Ge2Mg2Se3Te (Cm)

This crystal was derived from Pb2Sn2S3Te (Cm; itself made from PbS by substitution) by replacing Pb by Ge, then replacing Sn by Mg, then replacing S by Se.

We optimised the atoms and lattice with plane-wave HSE06 in VASP, keeping the symmetry. We then ran the hybrid B3LYP (VASP) on the result. For comparison we relaxed it with r2SCAN (VASP) and the machine-learned potential PET-MAD-S 1.6.

Computing times, on virtual CPUs of a shared Intel Xeon server
Method | k-points | One run
HSE06 (VASP) | 3×3×2 | 9.3 min on 2 CPUs
r2SCAN (VASP) | 7×7×4 | 4.7 min on 2 CPUs
B3LYP (VASP) | 4×4×2 | 3.6 min on 12 CPUs
HSE06+BSE (VASP) | 8×8×4 | 82 min on 16 CPUs
PET-MAD-S 1.6 | n/a | under 1 s on 1 CPU
One run is the wall time to compute the 8-atom cell from scratch, at fixed geometry with those k-points, plus any analysis of its bands, orbitals and charges, which differs between methods. Semilocal runs correct the energies, forces and stresses of HSE06 (VASP) for a coarse k-mesh, and a single run's time leaves them out. The time of a method with +BSE in its name includes its semilocal bands and screening, but not the run whose gap it borrows.

The B3LYP k-mesh misses a band edge, which was reached by a step of 0.08 eV along the r2SCAN bands. Spin-orbit coupling is left out of the properties listed below, though the crystal holds Te. Optical values are for the mean permittivity over polarisations, from direct transitions, broadened by 0.1 eV or more, and lack excitons, local fields and phonons. They have a k-mesh of their own (10×10×6), which can leave them a few per cent off. For B3LYP they come from the transitions of r2SCAN, all moved by the difference between the direct gaps, which can jump by a few tenths of an eV where that gap changes its k-point or its bands. For HSE06 they come from its own bands, often on a coarser mesh. The onset of absorption is not the band gap. In tests on known crystals, it was typically 23% too low in PBEsol and 8% too low in r2SCAN, but 9% too high with the hybrid HSE06. In tests on transparent crystals, the index at 589 nm was typically 11% too high in PBEsol and 6% too high in r2SCAN, and 3 or 4% off with the hybrid HSE06. B3LYP is a global hybrid with parameters that were fitted to molecules. The HSE06 k-mesh is coarse, which can put its gap about 0.1 eV off.

Monoclinic, Cm (No. 8), with a = 13.516 Å, b = 3.993 Å, c = 6.955 Å, β = 98.2°
Se 2a (0.1092, 0, 0.369), 2a (0.8664, 0, 0.606), 2a (0.3661, 0, 0.135)
Mg 2a (0.4948, 0, 0.480), 2a (0.2725, 0, 0.766)
Te 2a (0.6209, 0, 0.853)
Ge 2a (0.0129, 0, 0.029), 2a (0.7572, 0, 0.262)

At 0 K, PET-MAD-S 1.6 finds no imaginary vibration in a supercell of 64 atoms.

Property | HSE06 | r2SCAN | PET-MAD-S 1.6 | B3LYP
Band gap (eV) | 1.02 | 0.83 | n/a | 1.46
Formation energy (eV/atom) | −0.678 | −0.689 | −0.700 | n/a
Volume per atom (Å³) | 23.22 | 23.47 | 23.65 | n/a
Onset of strong absorption (10 per μm), in eV | 2.08 | 1.76 | n/a | 2.37
Reflectance at 589 nm (%) | 45.0 | 49.9 | n/a | 38.2
Refractive index at 589 nm | 5.01 | 5.03 | n/a | 4.23

In HSE06 the gap is indirect.